Trigonal LaAgOTe from first principles

The starting structure is that of ZnO (P6_3mc), with half of the O replaced by Te and Zn replaced by equal parts of Ag and La in one ordered arrangement.

How was it computed?
Structure relaxed by PBE in the program Quantum ESPRESSO. Also run on that structure: the hybrid HSE06 (VASP). Relaxed separately: the machine-learned potential SevenNet-l3i5+D3(BJ).

Computing times, on virtual CPUs of a shared server
Method | k-points | One run
PBE (Quantum ESPRESSO) | 7×7×4 | 4.9 min on 2 CPUs
r2SCAN (VASP) | 7×7×4 | not given
HSE06 (VASP) | 4×4×2 | not given
SevenNet-l3i5+D3(BJ) | n/a | under 1 s on 1 CPU
One run is the wall time to compute the 4-atom cell from scratch, at fixed geometry with those k-points, plus any analysis of its bands, orbitals and charges, which differs between methods.

A machine-learned potential finds that this structure, once disturbed, distorts and gains at least 137 meV per atom. Spin-orbit coupling is left out of the properties listed below, though the crystal holds Te.

Where are the atoms?
The crystal is trigonal, P3m1 (No. 156), with a = 4.299 Å, c = 6.597 Å. Its sites are O 1b (1/3, 2/3, 0.912); Ag 1b (1/3, 2/3, 0.554); Te 1a (0, 0, 0.394); La 1a (0, 0, 0.901). La has 3 O at 2.48 and 2 Te at 3.25 to 3.35 Å; Ag has 1 O at 2.36 and 3 Te at 2.70 Å.

What does the calculation predict?
Property | Method and value
Band gap (eV) | PBE gives 0.00, HSE06 gives 0.39
Formation energy (eV/atom) | PBE gives −1.489, SevenNet-l3i5+D3(BJ) gives −1.529
Volume per atom (Å³) | PBE gives 26.40, SevenNet-l3i5+D3(BJ) gives 25.38
Bulk modulus (GPa) | SevenNet-l3i5+D3(BJ) gives 60
Highest TO phonon at Γ (cm⁻¹) | PBE gives 316, SevenNet-l3i5+D3(BJ) gives 334

It has no band gap in PBE.

What is known of its stability?
At 0 K, PBE finds no imaginary vibration at the zone centre, though SevenNet-l3i5+D3(BJ) finds it unstable, with imaginary vibration in a supercell of 32 atoms (down to 26i cm⁻¹).